Relaxed structures: NbSn2S2Se4

Biaxial strain was applied to NbSn2S2Se4 in the (0001) plane. Positive strain is tensile. Indices refer to the conventional cell of the ordered crystal (P3m1). The atoms and the rest of the lattice relaxed, so that the only stress is the imposed one.

NbSn2S2Se4 (P3m1), unstable to distortion according to a learned potential, relaxed in SCAN+rVV10 (VASP):
{"group": "P3m1", "cell": {"a": 3.608, "c": 19.149}, "sites": [["Nb", "1a", 0, 0, 0.9973], ["S", "1b", "1/3", "2/3", 0.074], ["S", "1b", "1/3", "2/3", 0.9205], ["Se", "1a", 0, 0, 0.585], ["Se", "1a", 0, 0, 0.7671], ["Se", "1b", "1/3", "2/3", 0.2611], ["Se", "1b", "1/3", "2/3", 0.4434], ["Sn", "1a", 0, 0, 0.3518], ["Sn", "1b", "1/3", "2/3", 0.677]]}

NbSn2S2Se4 (P3m1), -2.4% biaxial strain in the (0001) plane, relaxed in r2SCAN+D3(BJ) (VASP):
{"group": "P3m1", "cell": {"a": 3.517, "c": 19.29}, "sites": [["Nb", "1a", 0, 0, 0.9983], ["S", "1b", "1/3", "2/3", 0.0759], ["S", "1b", "1/3", "2/3", 0.9209], ["Se", "1a", 0, 0, 0.5873], ["Se", "1a", 0, 0, 0.7696], ["Se", "1b", "1/3", "2/3", 0.2577], ["Se", "1b", "1/3", "2/3", 0.4401], ["Sn", "1a", 0, 0, 0.3486], ["Sn", "1b", "1/3", "2/3", 0.679]]}

NbSn2S2Se4 (P3m1), -2.4% biaxial strain in the (0001) plane, relaxed in rev-vdW-DF2 (VASP):
{"group": "P3m1", "cell": {"a": 3.557, "c": 18.338}, "sites": [["Nb", "1a", 0, 0, 0.002], ["S", "1b", "1/3", "2/3", 0.082], ["S", "1b", "1/3", "2/3", 0.9209], ["Se", "1a", 0, 0, 0.5743], ["Se", "1a", 0, 0, 0.7725], ["Se", "1b", "1/3", "2/3", 0.2507], ["Se", "1b", "1/3", "2/3", 0.4503], ["Sn", "1a", 0, 0, 0.3479], ["Sn", "1b", "1/3", "2/3", 0.6767]]}

NbSn2S2Se4 (P3m1), -2.4% biaxial strain in the (0001) plane, relaxed in SCAN+rVV10 (VASP):
{"group": "P3m1", "cell": {"a": 3.522, "c": 19.374}, "sites": [["Nb", "1a", 0, 0, 0.9978], ["S", "1b", "1/3", "2/3", 0.075], ["S", "1b", "1/3", "2/3", 0.9207], ["Se", "1a", 0, 0, 0.5873], ["Se", "1a", 0, 0, 0.7694], ["Se", "1b", "1/3", "2/3", 0.2584], ["Se", "1b", "1/3", "2/3", 0.4406], ["Sn", "1a", 0, 0, 0.3492], ["Sn", "1b", "1/3", "2/3", 0.6789]]}

NbSn2S2Se4 (P3m1), -1.2% biaxial strain in the (0001) plane, relaxed in r2SCAN+D3(BJ) (VASP):
{"group": "P3m1", "cell": {"a": 3.56, "c": 19.177}, "sites": [["Nb", "1a", 0, 0, 0.9982], ["S", "1b", "1/3", "2/3", 0.0756], ["S", "1b", "1/3", "2/3", 0.9208], ["Se", "1a", 0, 0, 0.5868], ["Se", "1a", 0, 0, 0.769], ["Se", "1b", "1/3", "2/3", 0.2584], ["Se", "1b", "1/3", "2/3", 0.4407], ["Sn", "1a", 0, 0, 0.3492], ["Sn", "1b", "1/3", "2/3", 0.6785]]}

NbSn2S2Se4 (P3m1), -1.2% biaxial strain in the (0001) plane, relaxed in rev-vdW-DF2 (VASP):
{"group": "P3m1", "cell": {"a": 3.601, "c": 18.117}, "sites": [["Nb", "1a", 0, 0, 0.0029], ["S", "1b", "1/3", "2/3", 0.0828], ["S", "1b", "1/3", "2/3", 0.9217], ["Se", "1a", 0, 0, 0.5737], ["Se", "1a", 0, 0, 0.7729], ["Se", "1b", "1/3", "2/3", 0.2494], ["Se", "1b", "1/3", "2/3", 0.4501], ["Sn", "1a", 0, 0, 0.3471], ["Sn", "1b", "1/3", "2/3", 0.6768]]}

NbSn2S2Se4 (P3m1), -1.2% biaxial strain in the (0001) plane, relaxed in SCAN+rVV10 (VASP):
{"group": "P3m1", "cell": {"a": 3.565, "c": 19.291}, "sites": [["Nb", "1a", 0, 0, 0.9971], ["S", "1b", "1/3", "2/3", 0.074], ["S", "1b", "1/3", "2/3", 0.9202], ["Se", "1a", 0, 0, 0.5855], ["Se", "1a", 0, 0, 0.7673], ["Se", "1b", "1/3", "2/3", 0.2611], ["Se", "1b", "1/3", "2/3", 0.4429], ["Sn", "1a", 0, 0, 0.3518], ["Sn", "1b", "1/3", "2/3", 0.6773]]}

NbSn2S2Se4 (P3m1), +1.2% biaxial strain in the (0001) plane, relaxed in r2SCAN+D3(BJ) (VASP):
{"group": "P3m1", "cell": {"a": 3.646, "c": 18.812}, "sites": [["Nb", "1a", 0, 0, 0.9983], ["S", "1b", "1/3", "2/3", 0.0754], ["S", "1b", "1/3", "2/3", 0.9205], ["Se", "1a", 0, 0, 0.5846], ["Se", "1a", 0, 0, 0.7685], ["Se", "1b", "1/3", "2/3", 0.259], ["Se", "1b", "1/3", "2/3", 0.4431], ["Sn", "1a", 0, 0, 0.3506], ["Sn", "1b", "1/3", "2/3", 0.6773]]}

NbSn2S2Se4 (P3m1), +1.2% biaxial strain in the (0001) plane, relaxed in rev-vdW-DF2 (VASP):
{"group": "P3m1", "cell": {"a": 3.689, "c": 17.833}, "sites": [["Nb", "1a", 0, 0, 0.0051], ["S", "1b", "1/3", "2/3", 0.0845], ["S", "1b", "1/3", "2/3", 0.9242], ["Se", "1a", 0, 0, 0.5727], ["Se", "1a", 0, 0, 0.7731], ["Se", "1b", "1/3", "2/3", 0.2469], ["Se", "1b", "1/3", "2/3", 0.4486], ["Sn", "1a", 0, 0, 0.3457], ["Sn", "1b", "1/3", "2/3", 0.6766]]}

NbSn2S2Se4 (P3m1), +1.2% biaxial strain in the (0001) plane, relaxed in SCAN+rVV10 (VASP):
{"group": "P3m1", "cell": {"a": 3.651, "c": 18.567}, "sites": [["Nb", "1a", 0, 0, 0.0002], ["S", "1b", "1/3", "2/3", 0.0776], ["S", "1b", "1/3", "2/3", 0.9216], ["Se", "1a", 0, 0, 0.5798], ["Se", "1a", 0, 0, 0.7672], ["Se", "1b", "1/3", "2/3", 0.2586], ["Se", "1b", "1/3", "2/3", 0.4462], ["Sn", "1a", 0, 0, 0.3514], ["Sn", "1b", "1/3", "2/3", 0.6748]]}

NbSn2S2Se4 (P3m1), +2.4% biaxial strain in the (0001) plane, relaxed in r2SCAN+D3(BJ) (VASP):
{"group": "P3m1", "cell": {"a": 3.69, "c": 18.279}, "sites": [["Nb", "1a", 0, 0, 0.9994], ["S", "1b", "1/3", "2/3", 0.077], ["S", "1b", "1/3", "2/3", 0.9201], ["Se", "1a", 0, 0, 0.5818], ["Se", "1a", 0, 0, 0.7703], ["Se", "1b", "1/3", "2/3", 0.2564], ["Se", "1b", "1/3", "2/3", 0.4452], ["Sn", "1a", 0, 0, 0.35], ["Sn", "1b", "1/3", "2/3", 0.6771]]}

NbSn2S2Se4 (P3m1), +2.4% biaxial strain in the (0001) plane, relaxed in rev-vdW-DF2 (VASP):
{"group": "P3m1", "cell": {"a": 3.732, "c": 17.706}, "sites": [["Nb", "1a", 0, 0, 0.0064], ["S", "1b", "1/3", "2/3", 0.0857], ["S", "1b", "1/3", "2/3", 0.9257], ["Se", "1a", 0, 0, 0.5718], ["Se", "1a", 0, 0, 0.7728], ["Se", "1b", "1/3", "2/3", 0.2456], ["Se", "1b", "1/3", "2/3", 0.4479], ["Sn", "1a", 0, 0, 0.3451], ["Sn", "1b", "1/3", "2/3", 0.6763]]}

NbSn2S2Se4 (P3m1), +2.4% biaxial strain in the (0001) plane, relaxed in SCAN+rVV10 (VASP):
{"group": "P3m1", "cell": {"a": 3.695, "c": 18.151}, "sites": [["Nb", "1a", 0, 0, 0.0009], ["S", "1b", "1/3", "2/3", 0.0791], ["S", "1b", "1/3", "2/3", 0.9214], ["Se", "1a", 0, 0, 0.5778], ["Se", "1a", 0, 0, 0.7689], ["Se", "1b", "1/3", "2/3", 0.256], ["Se", "1b", "1/3", "2/3", 0.4475], ["Sn", "1a", 0, 0, 0.3505], ["Sn", "1b", "1/3", "2/3", 0.6752]]}

NbSn2S2Se4 (P3m1), +2.4% biaxial strain in the (0001) plane, other dimensions held, relaxed in r2SCAN+D3(BJ) (VASP):
{"group": "P3m1", "cell": {"a": 3.69, "c": 19.045}, "sites": [["Nb", "1a", 0, 0, 0.9971], ["S", "1b", "1/3", "2/3", 0.0727], ["S", "1b", "1/3", "2/3", 0.9205], ["Se", "1a", 0, 0, 0.5857], ["Se", "1a", 0, 0, 0.7667], ["Se", "1b", "1/3", "2/3", 0.2621], ["Se", "1b", "1/3", "2/3", 0.4432], ["Sn", "1a", 0, 0, 0.3522], ["Sn", "1b", "1/3", "2/3", 0.6769]]}

NbSn2S2Se4 (P3m1), +2.4% biaxial strain in the (0001) plane, other dimensions held, relaxed in rev-vdW-DF2 (VASP):
{"group": "P3m1", "cell": {"a": 3.732, "c": 17.966}, "sites": [["Nb", "1a", 0, 0, 0.006], ["S", "1b", "1/3", "2/3", 0.0846], ["S", "1b", "1/3", "2/3", 0.9261], ["Se", "1a", 0, 0, 0.572], ["Se", "1a", 0, 0, 0.7704], ["Se", "1b", "1/3", "2/3", 0.2487], ["Se", "1b", "1/3", "2/3", 0.4481], ["Sn", "1a", 0, 0, 0.3463], ["Sn", "1b", "1/3", "2/3", 0.675]]}

NbSn2S2Se4 (P3m1), +2.4% biaxial strain in the (0001) plane, other dimensions held, relaxed in SCAN+rVV10 (VASP):
{"group": "P3m1", "cell": {"a": 3.695, "c": 19.134}, "sites": [["Nb", "1a", 0, 0, 0.9971], ["S", "1b", "1/3", "2/3", 0.0724], ["S", "1b", "1/3", "2/3", 0.9209], ["Se", "1a", 0, 0, 0.585], ["Se", "1a", 0, 0, 0.7658], ["Se", "1b", "1/3", "2/3", 0.263], ["Se", "1b", "1/3", "2/3", 0.4439], ["Sn", "1a", 0, 0, 0.3527], ["Sn", "1b", "1/3", "2/3", 0.6763]]}
